Relaxed structures: Ba5Ga5Si

One point defect at a time was put into Ba5Ga5Si: Ga vacancy (4-fold site); Si-on-Ga antisite (4-fold site); Si interstitial. The perfect cell has 33 atoms. Its lattice was held, and the atoms relaxed.

A neutral Ga vacancy (4-fold site) in Ba5Ga5Si (P-6m2), 33-atom cell, relaxed in r2SCAN:
{"group": "Amm2", "cell": {"a": 10.858, "b": 17.756, "c": 10.251}, "sites": [["Ba", "2a", 0, 0, 0.0058], ["Ba", "4c", 0.2029, 0, 0.3491], ["Ba", "4c", 0.3212, 0, 0.6739], ["Ba", "4d", 0, 0.1661, 0.4988], ["Ba", "8f", 0.2003, 0.1738, 0.8259], ["Ba", "8f", 0.3274, 0.162, 0.1623], ["Ga", "4c", 0.3561, 0, 0.005], ["Ga", "4e", 0.5, 0.0746, 0.427], ["Ga", "4e", 0.5, 0.098, 0.9004], ["Ga", "4e", 0.5, 0.1677, 0.673], ["Ga", "4e", 0.5, 0.2436, 0.9084], ["Ga", "8f", 0.3234, 0.1666, 0.4962], ["Si", "2a", 0, 0, 0.6732], ["Si", "4d", 0, 0.169, 0.166]]}

A neutral Ga vacancy (4-fold site) in Ba5Ga5Si (P-6m2), 33-atom cell, relaxed in PBEsol:
{"group": "Amm2", "cell": {"a": 10.643, "b": 17.506, "c": 10.107}, "sites": [["Ba", "2a", 0, 0, 0.0056], ["Ba", "4c", 0.1992, 0, 0.3486], ["Ba", "4c", 0.322, 0, 0.6712], ["Ba", "4d", 0, 0.167, 0.4998], ["Ba", "8f", 0.1994, 0.1721, 0.8272], ["Ba", "8f", 0.3266, 0.163, 0.1629], ["Ga", "4c", 0.3461, 0, 0.0051], ["Ga", "4e", 0.5, 0.0749, 0.4211], ["Ga", "4e", 0.5, 0.0957, 0.9015], ["Ga", "4e", 0.5, 0.1675, 0.6738], ["Ga", "4e", 0.5, 0.244, 0.9083], ["Ga", "8f", 0.3191, 0.1667, 0.4969], ["Si", "2a", 0, 0, 0.6715], ["Si", "4d", 0, 0.1689, 0.1679]]}

A neutral Si-on-Ga antisite (4-fold site) in Ba5Ga5Si (P-6m2), 33-atom cell, relaxed in r2SCAN:
{"group": "Amm2", "cell": {"a": 10.858, "b": 17.756, "c": 10.251}, "sites": [["Ba", "2a", 0, 0, 0.002], ["Ba", "4c", 0.2027, 0, 0.3323], ["Ba", "4c", 0.3238, 0, 0.6679], ["Ba", "4d", 0, 0.1656, 0.5001], ["Ba", "8f", 0.2009, 0.168, 0.8333], ["Ba", "8f", 0.3247, 0.1663, 0.1657], ["Ga", "4c", 0.332, 0, 0.0042], ["Ga", "4e", 0.5, 0.0748, 0.4096], ["Ga", "4e", 0.5, 0.0921, 0.9062], ["Ga", "4e", 0.5, 0.1672, 0.6811], ["Ga", "4e", 0.5, 0.243, 0.9077], ["Ga", "8f", 0.3273, 0.166, 0.4985], ["Si", "2a", 0, 0, 0.6715], ["Si", "2b", 0.5, 0, 0.1869], ["Si", "4d", 0, 0.1684, 0.166]]}

A neutral Si-on-Ga antisite (4-fold site) in Ba5Ga5Si (P-6m2), 33-atom cell, relaxed in PBEsol:
{"group": "Amm2", "cell": {"a": 10.643, "b": 17.506, "c": 10.107}, "sites": [["Ba", "2a", 0, 0, 0.0011], ["Ba", "4c", 0.2005, 0, 0.3323], ["Ba", "4c", 0.3239, 0, 0.6676], ["Ba", "4d", 0, 0.1659, 0.5003], ["Ba", "8f", 0.1996, 0.1675, 0.8334], ["Ba", "8f", 0.3245, 0.1661, 0.166], ["Ga", "4c", 0.3249, 0, 0.0036], ["Ga", "4e", 0.5, 0.0754, 0.4093], ["Ga", "4e", 0.5, 0.0909, 0.9079], ["Ga", "4e", 0.5, 0.1672, 0.6803], ["Ga", "4e", 0.5, 0.2431, 0.9089], ["Ga", "8f", 0.3223, 0.1662, 0.4986], ["Si", "2a", 0, 0, 0.67], ["Si", "2b", 0.5, 0, 0.1833], ["Si", "4d", 0, 0.1679, 0.1664]]}

A neutral Si interstitial in Ba5Ga5Si (P-6m2), 33-atom cell, relaxed in r2SCAN:
34
Lattice="-8.8778 5.1256 0 -8.8778 -5.1256 0 0 0 10.8582" pbc="T T T"
Ba -8.929 -5.023 0.051
Si -10.042 -1.72 0.051
Si -7.815 -1.72 0.051
Ba -12.426 0.185 0.052
Ba -5.432 0.185 0.052
Si -11.66 3.393 0.052
Si -6.197 3.393 0.052
Ba -8.929 1.488 2.031
Ba -11.918 -3.365 2.314
Ba -5.939 -3.365 2.314
Ba -8.929 -1.705 3.536
Ga -11.889 0.014 3.627
Ga -5.968 0.014 3.627
Ba -11.822 3.42 3.58
Ba -6.035 3.42 3.58
Ga -8.929 -5.09 3.657
Ga -7.283 -4.165 5.48
Ga -11.901 -1.841 5.481
Ga -5.956 -1.841 5.481
Ga -13.511 0.947 5.481
Ga -10.244 0.926 5.481
Ga -7.613 0.926 5.481
Ga -4.346 0.947 5.481
Ga -1.697 0.961 5.48
Ga -8.929 3.242 5.481
Ga -8.929 -5.089 7.304
Ga -11.889 0.013 7.334
Ga -5.968 0.013 7.334
Ba -8.929 -1.705 7.425
Ba -11.821 3.42 7.382
Ba -6.036 3.42 7.382
Ba -11.918 -3.364 8.647
Ba -5.939 -3.364 8.647
Ba -8.929 1.484 8.933

A neutral Si interstitial in Ba5Ga5Si (P-6m2), 33-atom cell, relaxed in PBEsol:
34
Lattice="-8.7529 5.0535 0 -8.7529 -5.0535 0 0 0 10.6426" pbc="T T T"
Ba -8.803 -4.938 0.051
Si -9.916 -1.683 0.051
Si -7.69 -1.683 0.051
Ba -12.248 0.221 0.051
Ba -5.358 0.221 0.051
Si -11.504 3.392 0.05
Si -6.103 3.392 0.05
Ba -8.803 1.496 2.007
Ba -5.853 -3.344 2.26
Ba -3 1.709 2.261
Ba -8.803 -1.686 3.443
Ba -2.918 -1.684 3.507
Ga -11.711 0.006 3.474
Ga -5.895 0.006 3.474
Ga -0.05 0.014 3.508
Ba -5.935 3.369 3.507
Ga -7.207 -4.123 5.372
Ga -11.723 -1.803 5.372
Ga -5.883 -1.803 5.372
Ga -13.297 0.915 5.372
Ga -10.118 0.894 5.372
Ga -7.488 0.894 5.372
Ga -4.309 0.915 5.372
Ga -1.646 0.931 5.372
Ga -8.803 3.204 5.372
Ba -2.918 -1.684 7.236
Ga -0.05 0.014 7.236
Ba -5.935 3.369 7.236
Ba -8.803 -1.686 7.301
Ga -11.711 0.006 7.27
Ga -5.895 0.006 7.27
Ba -5.853 -3.344 8.484
Ba -3 1.709 8.484
Ba -8.803 1.497 8.736
